Orthorhombic Hf2TiNi4Ge4 from first principles

The starting structure is a calculated one from the Open Quantum Materials Database.

Method
Our DFT code relaxed the cell in r2SCAN, with our DFT code's soft PAW datasets, plane waves to 500 eV, Gaussian smearing of 0.1 eV. A copy was also relaxed with the hybrid HSE06 (our DFT code), PBEsol (our DFT code) and the machine-learned potential MACE-MPA-0.

Computing times, on virtual CPUs of a shared AMD EPYC server
Method | k-points | One run
r2SCAN (our DFT code) | 9×9×9 | 1.7 min on 2 CPUs
r2SCAN (VASP) | 9×9×9 | not given
PBEsol (our DFT code) | 9×9×9 | 2 min on 1 CPU
r2SCAN+rVV10 (our DFT code) | 9×9×9 | 72 s on 2 CPUs
HSE06 (our DFT code) | 9×9×9 | 72 s on 16 CPUs
MACE-MPA-0 | n/a | under 1 s on 1 CPU
One run is the wall time to compute the 11-atom cell from scratch, at fixed geometry with those k-points, plus any analysis of its bands, orbitals and charges, which differs between methods.

The properties listed below are for a state with no moment on Ni. HSE06 tends to make a metal's bands too wide and its moments too large, so a GGA is often nearer to measurement. The density of states is a broadened average over interpolated bands, and can be 20% or more from the value at the Fermi level itself.

Structure
The crystal is orthorhombic (Immm). Its primitive cell in extended XYZ format, in Å:
11
Lattice="0 -3.879 0 6.4136 0 0 -3.2068 1.9395 6.3657" pbc="T T T"
Ti 0 -1.939 0
Ni -1.915 -1.939 4.093
Ni 5.122 0 2.273
Ni 1.915 -1.939 4.093
Ni 1.292 0 2.273
Ge 1.881 0 0
Ge 4.533 0 0
Ge 3.207 0 3.709
Ge 0 -1.939 2.657
Hf 3.207 -1.939 1.629
Hf 0 0 4.737

Stability
At 0 K, PBEsol finds no imaginary vibration at the zone centre.

Properties
Formation energy (eV/atom): r2SCAN gives −0.655, HSE06 gives −0.693, PBEsol gives −0.703, MACE-MPA-0 gives −0.631
Volume per atom (Å³): r2SCAN gives 14.40, HSE06 gives 14.38, PBEsol gives 14.20, MACE-MPA-0 gives 14.68
Bulk modulus (GPa): PBEsol gives 174, MACE-MPA-0 gives 160
Density of states within 0.4 eV of E_F (states/eV per atom): r2SCAN gives 0.41, HSE06 gives 0.26, PBEsol gives 0.45
Shear modulus (GPa): PBEsol gives 94, MACE-MPA-0 gives 81
Debye temperature from elasticity (K): PBEsol gives 421, MACE-MPA-0 gives 394
Highest phonon at Γ (cm⁻¹): PBEsol gives 309, MACE-MPA-0 gives 282

It has no band gap in r2SCAN. It has none in HSE06 either.